Computed properties of Pb4SnSeTe4 (P4mm)

The starting structure is that of PbTe (Pm-3m), with 1/5 of the Te replaced by Se and 1/5 of the Pb replaced by Sn in one ordered arrangement.

How was it computed?
We optimised the atoms and lattice with plane-wave rev-vdW-DF2 in VASP, keeping the symmetry. We then ran LAK (VASP) on the result.

Computing times, on virtual CPUs of a shared server
Method | k-points | One run
rev-vdW-DF2 (VASP) | 8×8×2 | 2.1 min on 8 CPUs
LAK (VASP) | 8×8×2 | 38 min on 8 CPUs
One run is the wall time to compute the 10-atom cell from scratch, at fixed geometry with those k-points, plus any analysis of its bands, orbitals and charges, which differs between methods.

A machine-learned potential finds that this structure, once disturbed, distorts and gains at least 121 meV per atom. The density of states is a broadened average over interpolated bands, and can be 20% or more from the value at the Fermi level itself.

Where are the atoms?
The crystal is tetragonal (P4mm). Its primitive cell in POSCAR format:
Pb4SnSeTe4
1.0
3.9098 0 0
0 3.9098 0
0 0 20.1688
Se Sn Te Pb
1 1 4 4
Direct
0.5 0.5 0.5112
0 0 0.7833
0.5 0.5 0.1101
0.5 0.5 0.3143
0.5 0.5 0.7068
0.5 0.5 0.9056
0 0 0.9913
0 0 0.1966
0 0 0.4003
0 0 0.5803

What does the calculation predict?
Method | Formation energy (eV/atom) | Volume per atom (Å³) | Density of states at E_F (states/eV per atom)
rev-vdW-DF2 | −0.212 | 30.83 | 0.46
LAK | n/a | n/a | 0.36

It has no band gap in rev-vdW-DF2. With 10×10×3 k-points in place of 8×8×2, rev-vdW-DF2 gives a density of states at E_F of 0.51 states/eV per atom.